Crystal record: BaBeS2 (P3m1)

BaBeS2 was modelled from BaBeTe2 (P3m1; itself made from BeO by substitution) by replacing Te by S.

PBEsol: plane-wave DFT (GPAW), gave the structure
HSE03: hybrid DFT (VASP), at the PBEsol geometry
PET-OMat-S+D3(BJ): machine-learned potential, relaxed for itself

Computing times, on virtual CPUs of a shared server
Method | k-points | One run
PBEsol (GPAW) | 9×9×4 | 33 s on 2 CPUs
r2SCAN (VASP) | 9×9×4 | not given
HSE03 (VASP) | 5×5×2 | not given
PET-OMat-S+D3(BJ) | n/a | under 1 s on 1 CPU
One run is the wall time to compute the 4-atom cell from scratch, at fixed geometry with those k-points, plus any analysis of its bands, orbitals and charges, which differs between methods.

A machine-learned potential finds that this structure, once disturbed, distorts and gains at least 466 meV per atom. The HSE03 k-mesh misses a band edge, which was reached by a step of 0.15 eV along the PBEsol bands. The formation energy's elemental references include the S8 molecule.

The crystal is trigonal (P3m1). Its primitive cell in POSCAR format:
BaBeS2
1.0
3.9653 0 0
-1.9826 3.434 0
0 0 7.3783
Be S Ba
1 2 1
Direct
0.6667 0.3333 0.5129
0.3333 0.6667 0.432
0.6667 0.3333 0.7915
0.3333 0.6667 0.0185

Property | Method and value
Band gap (eV) | PBEsol gives 1.16, HSE03 gives 1.92
Formation energy (eV/atom) | PBEsol gives −1.013, PET-OMat-S+D3(BJ) gives −1.045
Volume per atom (Å³) | PBEsol gives 25.12, PET-OMat-S+D3(BJ) gives 24.88
Harmonic-mean electron mass (m_e) | PBEsol gives 0.325
Harmonic-mean hole mass (m_e) | PBEsol gives 0.75
Highest TO phonon at Γ (cm⁻¹) | PBEsol gives 577, PET-OMat-S+D3(BJ) gives 575

In PBEsol the gap is indirect; the valence edge is mainly S p.

At 0 K, PBEsol finds no imaginary vibration at the zone centre, though PET-OMat-S+D3(BJ) finds it unstable against strain.